Computed properties of Sc4RuCo2Zn (R-3m)

This crystal was modelled from Sc4PtPd2Zn (R-3m) by replacing Pt by Ru, then replacing Pd by Co.

We optimised the atoms and lattice with plane-wave r2SCAN in our DFT code, keeping the symmetry. For comparison we relaxed it with the hybrid HSE06 (our DFT code), PBEsol (our DFT code) and the machine-learned potential MACE-MPA-0.

Computing times, on virtual CPUs of a shared AMD EPYC server
Method | k-points | One run
r2SCAN (our DFT code) | 9×9×9 | 94 s on 1 CPU
PBEsol (our DFT code) | 9×9×9 | 56 s on 1 CPU
r2SCAN+rVV10 (our DFT code) | 9×9×9 | 69 s on 1 CPU
TM (VASP) | 9×9×9 | not given
HSE06 (our DFT code) | 7×7×7 | 58 s on 6 CPUs
HSEsol (our DFT code) | 7×7×7 | 57 s on 6 CPUs
MACE-MPA-0 | n/a | under 1 s on 1 CPU
PBEsol+DMFT (w2dynamics) | 8×8×8 | not given
One run is the wall time to compute the 8-atom cell from scratch, at fixed geometry with those k-points, plus any analysis of its bands, orbitals and charges, which differs between methods. DMFT's k-points and times are for primitive cells, which can have fewer atoms, and one run covers its bands and all the iterations of its loop.

The properties listed below are for a state with no moment on Co. HSE06 tends to make a metal's bands too wide and its moments too large, so a GGA is often nearer to measurement. The density of states is a broadened average over interpolated bands, and can be 20% or more from the value at the Fermi level itself.

{"space_group": "R-3m (No. 166, hexagonal axes)", "abc_angstrom": [4.486, 4.486, 22.142], "angles": [90, 90, 120], "sites": [["Sc", "6c", 0, 0, 0.1216], ["Sc", "6c", 0, 0, 0.3728], ["Zn", "3b", 0, 0, 0.5], ["Co", "6c", 0, 0, 0.2494], ["Ru", "3a", 0, 0, 0]]}

At 0 K, PBEsol finds no imaginary vibration at the zone centre.

Formation energy (eV/atom): r2SCAN gives −0.378, HSE06 gives −0.356, PBEsol gives −0.403, MACE-MPA-0 gives −0.411
Volume per atom (Å³): r2SCAN gives 16.08, HSE06 gives 16.13, PBEsol gives 15.67, MACE-MPA-0 gives 16.40
Bulk modulus (GPa): PBEsol gives 122, MACE-MPA-0 gives 108
Density of states at E_F (states/eV per atom): r2SCAN gives 0.55, HSE06 gives 0.41, PBEsol gives 0.59
Shear modulus (GPa): PBEsol gives 50, MACE-MPA-0 gives 52
Debye temperature from elasticity (K): PBEsol gives 382, MACE-MPA-0 gives 388

It has no band gap in r2SCAN, and the states at the Fermi level are mainly Sc d and Co d. It has none in HSE06 or HSEsol either. Dynamical mean-field theory (PBEsol+DMFT in w2dynamics; U = 7.3 eV and J = 0.88 eV on Co d; U = 4.7 eV and J = 0.62 eV on Ru d) describes the paramagnet at 600 K. Such results depend on U and J. The paramagnet is a Fermi liquid. It has a mass enhancement of 1.2 and no large unscreened d moment.